Relaxed structures from a DFT study of InAs (F-43m) with Te on 3.7% of the As sites (6.6×10²⁰ cm⁻³); periodic array of neutral dopants, at the undoped r2SCAN+rVV10 lattice

They can include metastable forms, forms that only their symmetry keeps from distorting, and reference structures, such as a clean host or a free molecule. Many lattices were held, and may come from another functional.

A doped cell (In27As26Te), relaxed in r2SCAN on the undoped crystal's lattice:
{"group": "F-43m", "cell": {"a": 18.247}, "sites": [["As", "16e", 0.0832, 0.0832, 0.9168], ["As", "16e", 0.0834, 0.0834, 0.5834], ["As", "24g", 0.0839, 0.25, 0.75], ["As", "48h", 0.0822, 0.0822, 0.2486], ["In", "4a", 0, 0, 0], ["In", "16e", 0.1593, 0.1593, 0.3407], ["In", "16e", 0.1665, 0.1665, 0.6665], ["In", "24f", 0, 0, 0.3338], ["In", "48h", 0.0012, 0.167, 0.833], ["Te", "4c", 0.25, 0.25, 0.25]]}
